Computed properties of Al4Ga4P3As4Sb (Pm)

Al4Ga4P3As4Sb was derived from Ga8P3As4Sb (Pm; itself made from Ga2PAs by substitution) by replacing 50% of the Ga by Al in an ordered pattern.

We optimised the atoms and lattice with plane-wave HSE06 in our DFT code, keeping the symmetry. We then ran G0W0@r2SCAN (VASP) on the result.

Computing times, on virtual CPUs of a shared AMD EPYC server
Method | k-points | One run
HSE06 (our DFT code) | 3×5×2 | 1.8 min on 2 CPUs
r2SCAN (our DFT code) | 4×6×2 | 1.7 min on 1 CPU
LAK (VASP) | 4×6×2 | not given
B3PW91 (VASP) | 2×3×1 | not given
G0W0@r2SCAN (VASP) | 2×4×1 | not given
evGW0@r2SCAN (VASP) | 2×3×1 | not given
One run is the wall time to compute the 16-atom cell from scratch, at fixed geometry with those k-points, plus any analysis of its bands, orbitals and charges, which differs between methods. Semilocal runs correct the energies, forces and stresses of HSE06 (our DFT code) for a coarse k-mesh, and a single run's time leaves them out.

The G0W0@r2SCAN gap is rough, as its basis and k-mesh aren't fully converged. Spin-orbit coupling is left out of the properties listed below, though the crystal holds Sb. The formation energy's elemental references include orthorhombic P. The HSE06 k-mesh is coarse, which can put its gap about 0.05 eV off.

Property | Method and value
Band gap (eV) | HSE06 gives 1.26, G0W0@r2SCAN gives 1.47
Formation energy (eV/atom) | HSE06 gives −0.510
Volume per atom (Å³) | HSE06 gives 22.69

In HSE06 the gap is direct. The self-consistent evGW0@r2SCAN in the program VASP gives a band gap of 1.46 eV. LDA in the program VASP disagrees on the band gap, giving 0.41 eV. PBEsol in our DFT code disagrees on the band gap, giving 0.47 eV. rMS-RPBEl in the program VASP has no result, as its relaxation didn't settle in 14 steps.

At 0 K, HSE06 finds no imaginary vibration at the zone centre. Its HSE06 energy of mixing from Ga8P3As4Sb and Al8P3As4Sb in the Pm structure is +3 meV/atom.

The crystal is monoclinic, Pm (No. 6), with a = 6.935 Å, b = 4.002 Å, c = 13.281 Å, β = 100.1°. Its sites are P 1a (0.686, 0, 0.0615), 1b (0.188, 1/2, 0.0629), 1b (0.686, 1/2, 0.5624); Ga 1a (0.000, 0, 0.0055), 1a (0.255, 0, 0.7623), 1a (0.517, 0, 0.4978), 1a (0.747, 0, 0.2416); Al 1b (0.974, 1/2, 0.4923), 1b (0.250, 1/2, 0.2458), 1b (0.504, 1/2, 0.0068), 1b (0.752, 1/2, 0.7470); As 1a (0.440, 0, 0.3090), 1a (0.935, 0, 0.8162), 1b (0.447, 1/2, 0.8196), 1b (0.933, 1/2, 0.3056); Sb 1a (0.188, 0, 0.5638).